Relaxed structures: BiSb3SeTe5

Shear strain was applied to BiSb3SeTe5 between [100] and [010]. The strain is the decrease of the right angle between them, in hundredths of a radian. Indices refer to the conventional cell of the ordered crystal (Cm). On the hexagonal axes of the simpler crystal in which Se and Sb aren't told apart, [010] is of the type <11-20> and [100] is of the type <10-10>. Only the atoms relaxed in the strained cells.

BiSb3SeTe5 (R3m), relaxed in PBE+D3(BJ):
{"group": "R3m", "cell": {"a": 4.263, "c": 59.257}, "sites": [["Bi", "3a", 0, 0, 0.2026], ["Sb", "3a", 0, 0, 0.2989], ["Sb", "3a", 0, 0, 0.6987], ["Sb", "3a", 0, 0, 0.8009], ["Se", "3a", 0, 0, 0.8951], ["Te", "3a", 0, 0, 0.1053], ["Te", "3a", 0, 0, 0.3945], ["Te", "3a", 0, 0, 0.5011], ["Te", "3a", 0, 0, 0.6035], ["Te", "3a", 0, 0, 0.9992]]}

BiSb3SeTe5 (R3m), +0.75% shear strain between [100] and [010], relaxed in PBE+D3(BJ):
10
Lattice="-3.6969 -2.1451 -0.0002 -3.6809 2.1174 -0.0002 2.458 0.0092 -19.7673" pbc="T T T"
Te -4.919 -0.019 -19.721
Sb -0.001 -0.006 -17.727
Te -2.461 -0.019 -16.024
Se -4.919 -0.009 -13.545
Bi 0 0.006 -12.017
Te -2.46 -0.008 -9.952
Sb -4.92 -0.021 -7.962
Te -0.002 -0.007 -6.247
Te -2.458 -0.002 -3.628
Sb -4.918 -0.015 -1.899

BiSb3SeTe5 (R3m), +1.5% shear strain between [100] and [010], relaxed in PBE+D3(BJ):
10
Lattice="-3.7049 -2.1589 -0.0002 -3.6729 2.1035 -0.0002 2.458 0.0185 -19.7673" pbc="T T T"
Te -4.919 -0.039 -19.721
Sb -0.002 -0.013 -17.727
Te -2.461 -0.037 -16.023
Se -4.919 -0.019 -13.545
Bi -0.001 0.012 -12.017
Te -2.46 -0.016 -9.952
Sb -4.92 -0.043 -7.962
Te -0.002 -0.014 -6.247
Te -2.458 -0.004 -3.628
Sb -4.917 -0.03 -1.899

BiSb3SeTe5 (R3m), +2.25% shear strain between [100] and [010], relaxed in PBE+D3(BJ):
10
Lattice="-3.7128 -2.1727 -0.0002 -3.6649 2.0897 -0.0002 2.458 0.0277 -19.7673" pbc="T T T"
Te -4.919 -0.058 -19.722
Sb -0.002 -0.019 -17.727
Te -2.461 -0.056 -16.022
Se -4.919 -0.028 -13.545
Bi -0.001 0.018 -12.017
Te -2.46 -0.024 -9.953
Sb -4.921 -0.065 -7.962
Te -0.002 -0.021 -6.247
Te -2.458 -0.006 -3.628
Sb -4.917 -0.045 -1.899
